Relaxed structures: SrCuNiAs2

Biaxial strain was applied to SrCuNiAs2 in the (110) plane. Positive strain is tensile. The atoms and the rest of the lattice relaxed, so that the only stress is the imposed one.

SrCuNiAs2 (I-4m2), +0.75% biaxial strain in the (110) plane, relaxed in PBEsol (VASP):
{"group": "F222", "cell": {"a": 5.805, "b": 5.889, "c": 10.404}, "sites": [["As", "8g", 0, 0, 0.3678], ["Cu", "4c", 0.25, 0.25, 0.25], ["Ni", "4d", 0.25, 0.25, 0.75], ["Sr", "4a", 0, 0, 0]]}

SrCuNiAs2 (I-4m2), +1.5% biaxial strain in the (110) plane, relaxed in PBEsol (VASP):
{"group": "F222", "cell": {"a": 5.767, "b": 5.933, "c": 10.481}, "sites": [["As", "8g", 0, 0, 0.3672], ["Cu", "4c", 0.25, 0.25, 0.25], ["Ni", "4d", 0.25, 0.25, 0.75], ["Sr", "4a", 0, 0, 0]]}

SrCuNiAs2 (I-4m2), +2.25% biaxial strain in the (110) plane, relaxed in PBEsol (VASP):
{"group": "F222", "cell": {"a": 5.73, "b": 5.977, "c": 10.559}, "sites": [["As", "8g", 0, 0, 0.3664], ["Cu", "4c", 0.25, 0.25, 0.25], ["Ni", "4d", 0.25, 0.25, 0.75], ["Sr", "4a", 0, 0, 0]]}

SrCuNiAs2 (I-4m2), +2.25% biaxial strain in the (110) plane, other dimensions held, relaxed in PBEsol (VASP):
{"group": "F222", "cell": {"a": 5.846, "b": 5.977, "c": 10.559}, "sites": [["As", "8g", 0, 0, 0.3654], ["Cu", "4c", 0.25, 0.25, 0.25], ["Ni", "4d", 0.25, 0.25, 0.75], ["Sr", "4a", 0, 0, 0]]}
